Crystal record: Hf2Cu2AlSiAs2 (P-4m2)

Hf2Cu2AlSiAs2 was modelled from Hf2Cu2GeSiAs2 (P-4m2) by replacing Ge by Al.

How was it computed?
Structure relaxed by r2SCAN in our DFT code. Relaxed separately: the hybrid HSE06 (our DFT code), PBEsol (our DFT code) and the machine-learned potential PET-OMat-S.

Computing times, on virtual CPUs of a shared AMD EPYC server
Method | k-points | One run
r2SCAN (our DFT code) | 11×11×4 | 1.7 min on 1 CPU
PBEsol (our DFT code) | 11×11×4 | 51 s on 1 CPU
mBEEF (VASP) | 11×11×4 | not given
r2SCAN+SOC (our DFT code) | 11×11×4 | 2 min on 2 CPUs
HISS (our DFT code) | 9×9×3 | 61 s on 6 CPUs
HSE06 (our DFT code) | 9×9×3 | 60 s on 6 CPUs
PET-OMat-S | n/a | under 1 s on 1 CPU
One run is the wall time to compute the 8-atom cell from scratch, at fixed geometry with those k-points, plus any analysis of its bands, orbitals and charges, which differs between methods.

HSE06 tends to make a metal's bands too wide and its moments too large, so a GGA is often nearer to measurement. The density of states is a broadened average over interpolated bands, and can be 20% or more from the value at the Fermi level itself.

Where are the atoms?
The crystal is tetragonal (P-4m2). Its primitive cell in fractional coordinates:
a, b, c = 3.675, 3.675, 9.545 Å; α, β, γ = 90°, 90°, 90°
Si 0 0 0.5
Cu 0 0 0
Cu 0.5 0.5 0
Al 0.5 0.5 0.5
As 0 0.5 0.8189
As 0.5 0 0.1811
Hf 0 0.5 0.2699
Hf 0.5 0 0.7301

What does the calculation predict?
Property | Method and value
Formation energy (eV/atom) | r2SCAN gives −0.539, HSE06 gives −0.588, PBEsol gives −0.543, PET-OMat-S gives −0.462
Volume per atom (Å³) | r2SCAN gives 16.11, HSE06 gives 16.19, PBEsol gives 15.71, PET-OMat-S gives 16.31
Bulk modulus (GPa) | r2SCAN gives 129, PBEsol gives 135, PET-OMat-S gives 120
Density of states at E_F (states/eV per atom) | r2SCAN gives 0.22, HSE06 gives 0.17, PBEsol gives 0.21
Shear modulus (GPa) | r2SCAN gives 73, PBEsol gives 79, PET-OMat-S gives 53
Debye temperature from elasticity (K) | r2SCAN gives 376, PBEsol gives 388, PET-OMat-S gives 324

It has no band gap in r2SCAN. It has none in HISS or HSE06 either.

What is known of its stability?
At 0 K, PBEsol finds no imaginary vibration at the zone centre.